Relaxed structures: Pd3Sn

In Pd3Sn, a fraction x of the Sn atoms was replaced by Al. Every composition used one cell of 12 atoms with 3 of these sites, and the atoms and the lattice relaxed.

Pd3Sn (R-3m), relaxed in TM (VASP):
{"group": "R-3m", "cell": {"a": 5.633, "c": 6.902}, "sites": [["Pd", "9e", 0, 0.5, 0], ["Sn", "3a", 0, 0, 0]]}

Pd9AlSn2 (P-3m1), relaxed in PBEsol (our DFT code):
{"group": "P-3m1", "cell": {"a": 5.564, "c": 6.815}, "sites": [["Al", "1a", 0, 0, 0], ["Pd", "3e", 0, 0.5, 0], ["Pd", "6i", 0.1646, 0.3292, 0.6721], ["Sn", "2d", "1/3", "2/3", 0.3349]]}

Pd9AlSn2 (P-3m1), relaxed in TM (VASP):
{"group": "P-3m1", "cell": {"a": 5.579, "c": 6.828}, "sites": [["Al", "1a", 0, 0, 0], ["Pd", "3e", 0, 0.5, 0], ["Pd", "6i", 0.1647, 0.3294, 0.6718], ["Sn", "2d", "1/3", "2/3", 0.3351]]}

Pd9AlSn2 (P-3m1), relaxed in HSE06 (our DFT code):
{"group": "P-3m1", "cell": {"a": 5.599, "c": 6.857}, "sites": [["Al", "1a", 0, 0, 0], ["Pd", "3e", 0, 0.5, 0], ["Pd", "6i", 0.1648, 0.3296, 0.6713], ["Sn", "2d", "1/3", "2/3", 0.3329]]}

Pd9Al2Sn (P-3m1), unstable to distortion according to a learned potential, relaxed in PBEsol (our DFT code):
{"group": "P-3m1", "cell": {"a": 5.507, "c": 6.742}, "sites": [["Al", "2d", "1/3", "2/3", 0.3347], ["Pd", "3e", 0, 0.5, 0], ["Pd", "6i", 0.1686, 0.3372, 0.6623], ["Sn", "1a", 0, 0, 0]]}

Pd9Al2Sn (P-3m1), unstable to distortion according to a learned potential, relaxed in TM (VASP):
{"group": "P-3m1", "cell": {"a": 5.521, "c": 6.756}, "sites": [["Al", "2d", "1/3", "2/3", 0.3342], ["Pd", "3e", 0, 0.5, 0], ["Pd", "6i", 0.1686, 0.3371, 0.6624], ["Sn", "1a", 0, 0, 0]]}

Pd9Al2Sn (P-3m1), unstable to distortion according to a learned potential, relaxed in HISS (our DFT code):
{"group": "P-3m1", "cell": {"a": 5.539, "c": 6.768}, "sites": [["Al", "2d", "1/3", "2/3", 0.3394], ["Pd", "3e", 0, 0.5, 0], ["Pd", "6i", 0.1682, 0.3364, 0.6632], ["Sn", "1a", 0, 0, 0]]}

Pd9Al2Sn (P-3m1), unstable to distortion according to a learned potential, relaxed in HSE06 (our DFT code):
{"group": "P-3m1", "cell": {"a": 5.545, "c": 6.777}, "sites": [["Al", "2d", "1/3", "2/3", 0.3382], ["Pd", "3e", 0, 0.5, 0], ["Pd", "6i", 0.1684, 0.3367, 0.6628], ["Sn", "1a", 0, 0, 0]]}

Pd3Al (R-3m), relaxed in TM (VASP):
{"group": "R-3m", "cell": {"a": 5.457, "c": 6.678}, "sites": [["Al", "3a", 0, 0, 0], ["Pd", "9e", 0, 0.5, 0]]}
